Relaxed structures: PuH2

One point defect at a time was put into PuH2: H vacancy; Pu vacancy; C interstitial. The perfect cell has 24 atoms. In each cell the atoms and the lattice relaxed.

PuH2 (Fm-3m), spin-polarized, not the ground state, relaxed in PBEsol:
{"group": "Fm-3m", "cell": {"a": 5.246}, "sites": [["H", "8c", 0.25, 0.25, 0.25], ["Pu", "4a", 0, 0, 0]]}

PuH2 (Fm-3m), spin-polarized, not the ground state, relaxed in r2SCAN:
{"group": "Fm-3m", "cell": {"a": 5.394}, "sites": [["H", "8c", 0.25, 0.25, 0.25], ["Pu", "4a", 0, 0, 0]]}

A neutral H vacancy in PuH2 (Fm-3m), 24-atom cell, spin-polarized, not the ground state, relaxed in PBEsol:
{"group": "F-43m", "cell": {"a": 10.457}, "sites": [["H", "4b", 0, 0, 0.5], ["H", "4c", 0.25, 0.25, 0.25], ["H", "4d", 0.25, 0.25, 0.75], ["H", "24f", 0, 0, 0.2503], ["H", "24g", 0.0002, 0.25, 0.25], ["Pu", "16e", 0.1248, 0.1248, 0.1248], ["Pu", "16e", 0.1252, 0.1252, 0.6252]]}

A neutral Pu vacancy in PuH2 (Fm-3m), 24-atom cell, spin-polarized, not the ground state, relaxed in PBEsol:
{"group": "Fm-3m", "cell": {"a": 10.484}, "sites": [["H", "32f", 0.1244, 0.1244, 0.3756], ["H", "32f", 0.1328, 0.1328, 0.1328], ["Pu", "4b", 0, 0, 0.5], ["Pu", "24d", 0, 0.25, 0.25]]}

A neutral Pu vacancy in PuH2 (Fm-3m), 24-atom cell, spin-polarized, not the ground state, relaxed in r2SCAN:
{"group": "Fm-3m", "cell": {"a": 10.758}, "sites": [["H", "32f", 0.1243, 0.1243, 0.3757], ["H", "32f", 0.1379, 0.1379, 0.1379], ["Pu", "4b", 0, 0, 0.5], ["Pu", "24d", 0, 0.25, 0.25]]}

A neutral C interstitial in PuH2 (Fm-3m), 24-atom cell, spin-polarized, not the ground state, relaxed in PBEsol:
{"group": "Fm-3m", "cell": {"a": 10.458}, "sites": [["C", "4b", 0, 0, 0.5], ["H", "32f", 0.1238, 0.1238, 0.1238], ["H", "32f", 0.1317, 0.1317, 0.3683], ["Pu", "8c", 0.25, 0.25, 0.25], ["Pu", "24e", 0, 0, 0.2636]]}

A neutral C interstitial in PuH2 (Fm-3m), 24-atom cell, spin-polarized, not the ground state, relaxed in r2SCAN:
{"group": "Fm-3m", "cell": {"a": 10.729}, "sites": [["C", "4b", 0, 0, 0.5], ["H", "32f", 0.1238, 0.1238, 0.1238], ["H", "32f", 0.1326, 0.1326, 0.3674], ["Pu", "8c", 0.25, 0.25, 0.25], ["Pu", "24e", 0, 0, 0.2646]]}
